Relaxed structures: Pt3SSe5

In Pt3SSe5, every Pt atom was replaced by Mo, Sn or Re. Each began in the structure of Pt3SSe5, and the atoms and the lattice relaxed within its symmetry.

Sn3SSe5 (P3m1), held on the lattice of Pt3SSe5, relaxed in rev-vdW-DF2 (VASP):
{"group": "P3m1", "cell": {"a": 3.75, "c": 14.892}, "sites": [["S", "1a", 0, 0, 0.7678], ["Se", "1a", 0, 0, 0.0987], ["Se", "1a", 0, 0, 0.4385], ["Se", "1c", "2/3", "1/3", 0.23], ["Se", "1c", "2/3", "1/3", 0.571], ["Se", "1c", "2/3", "1/3", 0.891], ["Sn", "1b", "1/3", "2/3", 0.3344], ["Sn", "1b", "1/3", "2/3", 0.6745], ["Sn", "1b", "1/3", "2/3", 0.9942]]}
